Relaxed structures: YB6

In YB6, every Y atom was replaced by La or Lu. Each began in the structure of YB6, and the atoms and the lattice relaxed within its symmetry.

YB6 (Pm-3m), relaxed in BLYP (VASP):
{"group": "Pm-3m", "cell": {"a": 4.122}, "sites": [["B", "6f", 0.199, 0.5, 0.5], ["Y", "1a", 0, 0, 0]]}

LaB6 (Pm-3m), relaxed in BLYP (VASP):
{"group": "Pm-3m", "cell": {"a": 4.187}, "sites": [["B", "6f", 0.2, 0.5, 0.5], ["La", "1a", 0, 0, 0]]}

LuB6 (Pm-3m), unstable to distortion according to a learned potential, relaxed in PBEsol (GPAW):
{"group": "Pm-3m", "cell": {"a": 4.058}, "sites": [["B", "6f", 0.1983, 0.5, 0.5], ["Lu", "1a", 0, 0, 0]]}

LuB6 (Pm-3m), unstable to distortion according to a learned potential, relaxed in BLYP (VASP):
{"group": "Pm-3m", "cell": {"a": 4.103}, "sites": [["B", "6f", 0.1985, 0.5, 0.5], ["Lu", "1a", 0, 0, 0]]}

LuB6 (Pm-3m), unstable to distortion according to a learned potential, relaxed in r2SCAN+rVV10 (VASP):
{"group": "Pm-3m", "cell": {"a": 4.063}, "sites": [["B", "6f", 0.1982, 0.5, 0.5], ["Lu", "1a", 0, 0, 0]]}

LuB6 (Pm-3m), unstable to distortion according to a learned potential, relaxed in PBE (CP2K):
{"group": "Pm-3m", "cell": {"a": 4.078}, "sites": [["B", "6f", 0.1984, 0.5, 0.5], ["Lu", "1a", 0, 0, 0]]}

LaB6 (Pm-3m), held on the lattice of YB6, relaxed in PBEsol (GPAW):
{"group": "Pm-3m", "cell": {"a": 4.076}, "sites": [["B", "6f", 0.1991, 0.5, 0.5], ["La", "1a", 0, 0, 0]]}

LaB6 (Pm-3m), held on the lattice of YB6, relaxed in BLYP (VASP):
{"group": "Pm-3m", "cell": {"a": 4.122}, "sites": [["B", "6f", 0.1994, 0.5, 0.5], ["La", "1a", 0, 0, 0]]}

LaB6 (Pm-3m), held on the lattice of YB6, relaxed in PBE (CP2K):
{"group": "Pm-3m", "cell": {"a": 4.098}, "sites": [["B", "6f", 0.1995, 0.5, 0.5], ["La", "1a", 0, 0, 0]]}
